Relaxed structures: V3PtN

In V3PtN, every Pt atom was replaced by Ru, Pd or Sn. Each began in the structure of V3PtN, and the atoms and the lattice relaxed within its symmetry.

V3PtN (Pm-3m), relaxed in vdW-DF3-opt2 (Quantum ESPRESSO):
{"group": "Pm-3m", "cell": {"a": 3.908}, "sites": [["N", "1b", 0.5, 0.5, 0.5], ["Pt", "1a", 0, 0, 0], ["V", "3c", 0, 0.5, 0.5]]}

V3PtN (Pm-3m), relaxed in HSE12s (our DFT code):
{"group": "Pm-3m", "cell": {"a": 3.87}, "sites": [["N", "1b", 0.5, 0.5, 0.5], ["Pt", "1a", 0, 0, 0], ["V", "3c", 0, 0.5, 0.5]]}

V3RuN (Pm-3m), unstable to distortion according to a learned potential, relaxed in PBEsol (our DFT code):
{"group": "Pm-3m", "cell": {"a": 3.87}, "sites": [["N", "1b", 0.5, 0.5, 0.5], ["Ru", "1a", 0, 0, 0], ["V", "3c", 0, 0.5, 0.5]]}

V3RuN (Pm-3m), unstable to distortion according to a learned potential, relaxed in HSE06 (our DFT code):
{"group": "Pm-3m", "cell": {"a": 3.863}, "sites": [["N", "1b", 0.5, 0.5, 0.5], ["Ru", "1a", 0, 0, 0], ["V", "3c", 0, 0.5, 0.5]]}

V3RuN (Pm-3m), unstable to distortion according to a learned potential, relaxed in HSE12s (our DFT code):
{"group": "Pm-3m", "cell": {"a": 3.848}, "sites": [["N", "1b", 0.5, 0.5, 0.5], ["Ru", "1a", 0, 0, 0], ["V", "3c", 0, 0.5, 0.5]]}

V3PdN (Pm-3m), relaxed in HSE12s (our DFT code):
{"group": "Pm-3m", "cell": {"a": 3.875}, "sites": [["N", "1b", 0.5, 0.5, 0.5], ["Pd", "1a", 0, 0, 0], ["V", "3c", 0, 0.5, 0.5]]}

V3SnN (Pm-3m), relaxed in vdW-DF3-opt2 (Quantum ESPRESSO):
{"group": "Pm-3m", "cell": {"a": 4.003}, "sites": [["N", "1b", 0.5, 0.5, 0.5], ["Sn", "1a", 0, 0, 0], ["V", "3c", 0, 0.5, 0.5]]}

V3SnN (Pm-3m), relaxed in HSE06 (our DFT code):
{"group": "Pm-3m", "cell": {"a": 3.98}, "sites": [["N", "1b", 0.5, 0.5, 0.5], ["Sn", "1a", 0, 0, 0], ["V", "3c", 0, 0.5, 0.5]]}

V3SnN (Pm-3m), relaxed in HSE12s (our DFT code):
{"group": "Pm-3m", "cell": {"a": 3.971}, "sites": [["N", "1b", 0.5, 0.5, 0.5], ["Sn", "1a", 0, 0, 0], ["V", "3c", 0, 0.5, 0.5]]}
